Relaxed structures: CuZnS2

In CuZnS2, every Cu atom was replaced by Ni or Cd. Each began in the structure of CuZnS2, and the atoms and the lattice relaxed within its symmetry.

CdZnS2 (P-3m1), unstable to distortion according to a learned potential, relaxed in PBEsol (VASP):
{"group": "P-3m1", "cell": {"a": 3.68, "c": 6.145}, "sites": [["Cd", "1a", 0, 0, 0], ["S", "2d", "1/3", "2/3", 0.7272], ["Zn", "1b", 0, 0, 0.5]]}

CdZnS2 (C2/m), held on the lattice of CuZnS2, relaxed in PBEsol (VASP):
{"group": "C2/m", "cell": {"a": 6.636, "b": 3.435, "c": 5.978, "beta": 108.69}, "sites": [["Cd", "2b", 0, 0.5, 0], ["S", "4i", 0.1568, 0, 0.2869], ["Zn", "2d", 0, 0.5, 0.5]]}
